Crystal record: TaWSe8 (P422)

This crystal was built from TaNbTe8 (P422; itself made from NbTe4 by substitution) by replacing Nb by W, then replacing Te by Se.

PBE: plane-wave DFT (our DFT code), gave the structure
PET-OMat-S: machine-learned potential, relaxed for itself
LDA: plane-wave DFT (VASP), relaxed for itself

Computing times, on virtual CPUs of a shared Intel Xeon (Granite Rapids) server
Method | k-points | One run
PBE (our DFT code) | 5×5×5 | 96 s on 1 CPU
LDA (VASP) | 5×5×5 | not given
r2SCAN (our DFT code) | 5×5×5 | 42 s on 1 CPU
PET-OMat-S | n/a | under 1 s on 1 CPU
One run is the wall time to compute the 10-atom cell from scratch, at fixed geometry with those k-points, plus any analysis of its bands, orbitals and charges, which differs between methods.

A machine-learned potential finds that this structure, once disturbed, distorts and gains at least 7 meV per atom. The density of states is a broadened average over interpolated bands, and can be 20% or more from the value at the Fermi level itself.

Formation energy (eV/atom): PBE gives −0.338, PET-OMat-S gives −0.344, LDA gives −0.388
Volume per atom (Å³): PBE gives 23.05, PET-OMat-S gives 22.73, LDA gives 21.33
Bulk modulus (GPa): PBE gives 48
Density of states at E_F (states/eV per atom): PBE gives 0.33, LDA gives 0.30
Shear modulus (GPa): PBE gives 25
Highest phonon at Γ (cm⁻¹): PBE gives 219, PET-OMat-S gives 223

It has no band gap in PBE, and the states at the Fermi level are mainly Se p and W d.

At 0 K, PBE finds it unstable, with imaginary vibration at the zone centre (down to 88i cm⁻¹).

data_TaWSe8
_symmetry_space_group_name_H-M 'P422'
_symmetry_Int_Tables_number 89
_cell_length_a 6.009
_cell_length_b 6.009
_cell_length_c 6.383
_cell_angle_alpha 90
_cell_angle_beta 90
_cell_angle_gamma 90
loop_
_atom_site_label
_atom_site_fract_x
_atom_site_fract_y
_atom_site_fract_z
W1 0 0 0
Se1 0.1356 0.3276 0.2447
Ta1 0 0 0.5